La2Co5IrRh4 (C2/m)

La2Co5IrRh4 was derived from LaIr3Rh2 (P6/mmm) by replacing 83.3% of the Ir by Co in an ordered pattern.

How was it computed?
We optimised the atoms and lattice with plane-wave PBEsol in VASP, keeping the symmetry. For comparison we relaxed it with the machine-learned potential MACE-MPA-0.

Computing times, on virtual CPUs of a shared Intel Xeon server
Method | k-points | One run
PBEsol (VASP) | 6×6×6 | not given
MACE-MPA-0 | n/a | under 1 s on 1 CPU
PBEsol+DMFT (w2dynamics) | 8×6×6 | 24 min on 16 CPUs
One run is the wall time to compute the 12-atom cell from scratch, at fixed geometry with those k-points, plus any analysis of its bands, orbitals and charges, which differs between methods. DMFT's k-points and times are for primitive cells, which can have fewer atoms, and one run covers its bands and all the iterations of its loop.

The density of states is a broadened average over interpolated bands, and can be 20% or more from the value at the Fermi level itself. The spins were started parallel, and another order may lie lower.

What does the calculation predict?
Property | PBEsol | MACE-MPA-0
Formation energy (eV/atom) | −0.108 | −0.175
Spin moment per atom (μB) | 0.66 | n/a
Volume per atom (Å³) | 15.43 | 16.32
Bulk modulus (GPa) | n/a | 143
Density of states within 0.4 eV of E_F (states/eV per atom) | 1.58 | n/a

It has no band gap in PBEsol, and the states at the Fermi level are mainly Co d and Rh d. Dynamical mean-field theory (PBEsol+DMFT in w2dynamics; U = 7.3 eV and J = 0.88 eV on Co d; U = 4.5 eV and J = 0.67 eV on Rh d; no 4f states) describes the paramagnet at 600 K. Such results depend on U and J. The paramagnet is a metal whose quasiparticles are damped, so its mass enhancement is rough. It has a mass enhancement of 2.1 and unscreened d moments of up to 1.2 μB.

What is known of its stability?
At 0 K, MACE-MPA-0 finds no imaginary vibration in a supercell of 24 atoms.

Where are the atoms?
The crystal is monoclinic (C2/m). Its primitive cell in extended XYZ format, in Å:
12
Lattice="5.0974 0.0621 0 2.6026 4.3715 4.1846 -2.6026 -4.3715 4.1846" pbc="T T T"
Rh 2.595 -1.375 4.142
Rh 5.198 2.996 4.227
Rh -0.1 -2.934 4.142
Rh 2.502 1.438 4.227
La 0 0 0
La 0 0 4.185
Co 2.535 0.033 2.092
Co 2.562 0.03 6.277
Co 1.301 2.186 2.092
Co -1.301 -2.186 2.092
Co 1.247 -2.155 2.092
Ir 3.85 2.217 2.092